Relaxed structures: Ta2VSi3C6

The amount of N in Ta2VSi3C6 was varied, by putting it in place of one C atom (next to 3 Si and 1 V) in cells of 48 and 12 atoms. In each cell the atoms and the lattice relaxed.

Ta2VSi3C6 (P3m1), relaxed in PBE:
{"group": "P3m1", "cell": {"a": 3.2, "c": 16.167}, "sites": [["C", "1a", 0, 0, 0.3966], ["C", "1a", 0, 0, 0.8677], ["C", "1b", "1/3", "2/3", 0.0195], ["C", "1b", "1/3", "2/3", 0.7048], ["C", "1c", "2/3", "1/3", 0.211], ["C", "1c", "2/3", "1/3", 0.5502], ["Si", "1a", 0, 0, 0.5132], ["Si", "1a", 0, 0, 0.9893], ["Si", "1c", "2/3", "1/3", 0.6697], ["Ta", "1b", "1/3", "2/3", 0.1565], ["Ta", "1c", "2/3", "1/3", 0.3388], ["V", "1b", "1/3", "2/3", 0.8288]]}

N substituting for C (next to 3 Si and 1 V) in Ta2VSi3C6 (P3m1), 4.17% N, spin-polarized, relaxed in PBE:
{"group": "P3m1", "cell": {"a": 6.377, "c": 16.24}, "sites": [["C", "1a", 0, 0, 0.0203], ["C", "1b", "1/3", "2/3", 0.3983], ["C", "1b", "1/3", "2/3", 0.8692], ["C", "1c", "2/3", "1/3", 0.2112], ["C", "1c", "2/3", "1/3", 0.5497], ["C", "3d", 0.1657, 0.3314, 0.5507], ["C", "3d", 0.1663, 0.3325, 0.2116], ["C", "3d", 0.3323, 0.1661, 0.8692], ["C", "3d", 0.3327, 0.1664, 0.3968], ["C", "3d", 0.5, 0.0001, 0.0205], ["C", "3d", 0.5005, 0.0009, 0.7039], ["N", "1a", 0, 0, 0.6999], ["Si", "1b", "1/3", "2/3", 0.5137], ["Si", "1b", "1/3", "2/3", 0.9896], ["Si", "1c", "2/3", "1/3", 0.6686], ["Si", "3d", 0.1684, 0.3368, 0.6681], ["Si", "3d", 0.3333, 0.1666, 0.9897], ["Si", "3d", 0.3338, 0.1669, 0.5123], ["Ta", "1a", 0, 0, 0.1563], ["Ta", "1c", "2/3", "1/3", 0.3381], ["Ta", "3d", 0.0007, 0.5003, 0.1567], ["Ta", "3d", 0.1673, 0.3346, 0.3387], ["V", "1a", 0, 0, 0.8273], ["V", "3d", 0.5007, 0.0013, 0.8292]]}

N substituting for C (next to 3 Si and 1 V) in Ta2VSi3C6 (P3m1), 16.7% N, spin-polarized, relaxed in PBE:
12
Lattice="3.1663 0 0 -1.5831 2.7421 0 0 0 16.2943" pbc="T T T"
C 0 1.828 0.36
Ta 0 1.828 2.558
C 1.583 0.914 3.467
Ta 1.583 0.914 5.525
C 0 0 6.515
Si 0 0 8.368
C 1.583 0.914 9.015
Si 1.583 0.914 10.88
N 0 1.828 11.347
V 0 1.828 13.444
C 0 0 14.175
Si 0 0 16.123
